Relaxed structures: HfTiGe2

Shear strain was applied to HfTiGe2 between [001] and [100]. The strain is the decrease of the right angle between them, in hundredths of a radian. Indices refer to the conventional cell of the ordered crystal (Amm2). Only the atoms relaxed in the strained cells.

HfTiGe2 (Amm2), relaxed in rev-vdW-DF2 (CP2K):
{"group": "Amm2", "cell": {"a": 7.562, "b": 3.831, "c": 4.918}, "sites": [["Ge", "4c", 0.2621, 0, 0.5517], ["Hf", "2a", 0, 0, 0.0303], ["Ti", "2b", 0.5, 0, 0.0692]]}

HfTiGe2 (Amm2), +1.5% shear strain between [001] and [100], relaxed in PBEsol (VASP):
{"group": "Cm", "cell": {"a": 4.772, "b": 3.798, "c": 7.462, "beta": 90.86}, "sites": [["Ge", "2a", 0.4478, 0, 0.738], ["Ge", "2a", 0.4494, 0, 0.2619], ["Hf", "2a", 0.4774, 0.5, 0.9999], ["Ti", "2a", 0.4223, 0.5, 0.5002]]}

HfTiGe2 (Amm2), +1.5% shear strain between [001] and [100], relaxed in rev-vdW-DF2 (CP2K):
{"group": "Cm", "cell": {"a": 4.922, "b": 3.832, "c": 7.55, "beta": 90.86}, "sites": [["Ge", "2a", 0.4471, 0, 0.7379], ["Ge", "2a", 0.4489, 0, 0.262], ["Hf", "2a", 0.4694, 0.5, 0.9999], ["Ti", "2a", 0.4317, 0.5, 0.5001]]}

HfTiGe2 (Amm2), +3% shear strain between [001] and [100], relaxed in PBEsol (VASP):
{"group": "Cm", "cell": {"a": 4.773, "b": 3.798, "c": 7.462, "beta": 91.72}, "sites": [["Ge", "2a", 0.4474, 0, 0.738], ["Ge", "2a", 0.4502, 0, 0.2618], ["Hf", "2a", 0.4717, 0.5, 0.9998], ["Ti", "2a", 0.4277, 0.5, 0.5004]]}

HfTiGe2 (Amm2), +3% shear strain between [001] and [100], relaxed in rev-vdW-DF2 (CP2K):
{"group": "Cm", "cell": {"a": 4.922, "b": 3.832, "c": 7.551, "beta": 91.72}, "sites": [["Ge", "2a", 0.4458, 0, 0.7379], ["Ge", "2a", 0.4506, 0, 0.2621], ["Hf", "2a", 0.4656, 0.5, 0.9999], ["Ti", "2a", 0.4349, 0.5, 0.5002]]}

HfTiGe2 (Amm2), +4.5% shear strain between [001] and [100], relaxed in PBEsol (VASP):
{"group": "Cm", "cell": {"a": 4.773, "b": 3.798, "c": 7.463, "beta": 92.58}, "sites": [["Ge", "2a", 0.4478, 0, 0.7381], ["Ge", "2a", 0.4509, 0, 0.2618], ["Hf", "2a", 0.4584, 0.5, 0.9999], ["Ti", "2a", 0.44, 0.5, 0.5002]]}
